Relaxed structures: UIrSi3

One point defect at a time was put into UIrSi3: Si-on-Ir antisite; U vacancy. The perfect cell has 25 atoms. In each cell the atoms and the lattice relaxed.

A neutral Si-on-Ir antisite in UIrSi3 (I4mm), 25-atom cell, spin-polarized, relaxed in PBEsol (our DFT code):
{"group": "I4", "cell": {"a": 9.088, "c": 9.843}, "sites": [["Ir", "8c", 0.1128, 0.3075, 0.1581], ["Si", "2a", 0, 0, 0.3701], ["Si", "2a", 0, 0, 0.598], ["Si", "4b", 0, 0.5, 0.2744], ["Si", "8c", 0.094, 0.3007, 0.9238], ["Si", "8c", 0.0943, 0.82, 0.7692], ["Si", "8c", 0.1041, 0.7791, 0.262], ["U", "2a", 0, 0, 0.0056], ["U", "8c", 0.0993, 0.2889, 0.4988]]}

A neutral Si-on-Ir antisite in UIrSi3 (I4mm), 25-atom cell, spin-polarized, relaxed in r2SCAN (VASP) (doubtful):
{"group": "I4", "cell": {"a": 9.441, "c": 9.6}, "sites": [["Ir", "8c", 0.0988, 0.2978, 0.1513], ["Si", "2a", 0, 0, 0.4038], ["Si", "2a", 0, 0, 0.6557], ["Si", "4b", 0, 0.5, 0.2636], ["Si", "8c", 0.0963, 0.3002, 0.9072], ["Si", "8c", 0.1011, 0.7977, 0.265], ["Si", "8c", 0.108, 0.795, 0.7685], ["U", "2a", 0, 0, 0.9959], ["U", "8c", 0.095, 0.2945, 0.5048]]}

A neutral U vacancy in UIrSi3 (I4mm), 25-atom cell, spin-polarized, relaxed in PBEsol (our DFT code):
{"group": "I4", "cell": {"a": 9.151, "c": 9.775}, "sites": [["Ir", "2a", 0, 0, 0.6448], ["Ir", "8c", 0.1032, 0.3056, 0.1525], ["Si", "2a", 0, 0, 0.4086], ["Si", "4b", 0, 0.5, 0.2711], ["Si", "8c", 0.0978, 0.8042, 0.7701], ["Si", "8c", 0.0985, 0.2925, 0.9175], ["Si", "8c", 0.101, 0.7964, 0.2615], ["U", "8c", 0.103, 0.3014, 0.4929]]}
